Relaxed structures: Hf2PdSi2

In Hf2PdSi2, every Hf atom was replaced by V, Zr or Ta. Each began in the structure of Hf2PdSi2, and the atoms and the lattice relaxed within its symmetry.

Hf2PdSi2 (P4/mbm), relaxed in PBEsol (GPAW):
{"group": "P4/mbm", "cell": {"a": 6.375, "c": 3.998}, "sites": [["Hf", "4g", 0.1719, 0.6719, 0], ["Pd", "2b", 0, 0, 0.5], ["Si", "4h", 0.1299, 0.3701, 0.5]]}

Hf2PdSi2 (P4/mbm), relaxed in BEEF-vdW (VASP):
{"group": "P4/mbm", "cell": {"a": 6.465, "c": 3.993}, "sites": [["Hf", "4g", 0.1729, 0.6729, 0], ["Pd", "2b", 0, 0, 0.5], ["Si", "4h", 0.1281, 0.3719, 0.5]]}

V2PdSi2 (P4/mbm), relaxed in PBEsol (GPAW):
{"group": "P4/mbm", "cell": {"a": 6.24, "c": 3.405}, "sites": [["Pd", "2b", 0, 0, 0.5], ["Si", "4h", 0.1314, 0.3686, 0.5], ["V", "4g", 0.1677, 0.6677, 0]]}

V2PdSi2 (P4/mbm), relaxed in BEEF-vdW (VASP):
{"group": "P4/mbm", "cell": {"a": 6.321, "c": 3.401}, "sites": [["Pd", "2b", 0, 0, 0.5], ["Si", "4h", 0.1302, 0.3698, 0.5], ["V", "4g", 0.1683, 0.6683, 0]]}

Zr2PdSi2 (P4/mbm), relaxed in BEEF-vdW (VASP):
{"group": "P4/mbm", "cell": {"a": 6.519, "c": 4.037}, "sites": [["Pd", "2b", 0, 0, 0.5], ["Si", "4h", 0.1283, 0.3717, 0.5], ["Zr", "4g", 0.1731, 0.6731, 0]]}

Ta2PdSi2 (P4/mbm), relaxed in PBEsol (GPAW):
{"group": "P4/mbm", "cell": {"a": 6.368, "c": 3.672}, "sites": [["Pd", "2b", 0, 0, 0.5], ["Si", "4h", 0.1292, 0.3708, 0.5], ["Ta", "4g", 0.172, 0.672, 0]]}

Ta2PdSi2 (P4/mbm), relaxed in BEEF-vdW (VASP):
{"group": "P4/mbm", "cell": {"a": 6.455, "c": 3.672}, "sites": [["Pd", "2b", 0, 0, 0.5], ["Si", "4h", 0.128, 0.372, 0.5], ["Ta", "4g", 0.1724, 0.6724, 0]]}

Ta2PdSi2 (P4/mbm), held on the lattice of Hf2PdSi2, relaxed in r2SCAN (VASP):
{"group": "P4/mbm", "cell": {"a": 6.401, "c": 3.997}, "sites": [["Pd", "2b", 0, 0, 0.5], ["Si", "4h", 0.1306, 0.3694, 0.5], ["Ta", "4g", 0.169, 0.669, 0]]}

Ta2PdSi2 (P4/mbm), held on the lattice of Hf2PdSi2, relaxed in PBEsol (GPAW):
{"group": "P4/mbm", "cell": {"a": 6.375, "c": 3.998}, "sites": [["Pd", "2b", 0, 0, 0.5], ["Si", "4h", 0.1314, 0.3686, 0.5], ["Ta", "4g", 0.1689, 0.6689, 0]]}

Ta2PdSi2 (P4/mbm), held on the lattice of Hf2PdSi2, relaxed in BEEF-vdW (VASP):
{"group": "P4/mbm", "cell": {"a": 6.465, "c": 3.993}, "sites": [["Pd", "2b", 0, 0, 0.5], ["Si", "4h", 0.1298, 0.3702, 0.5], ["Ta", "4g", 0.1708, 0.6708, 0]]}
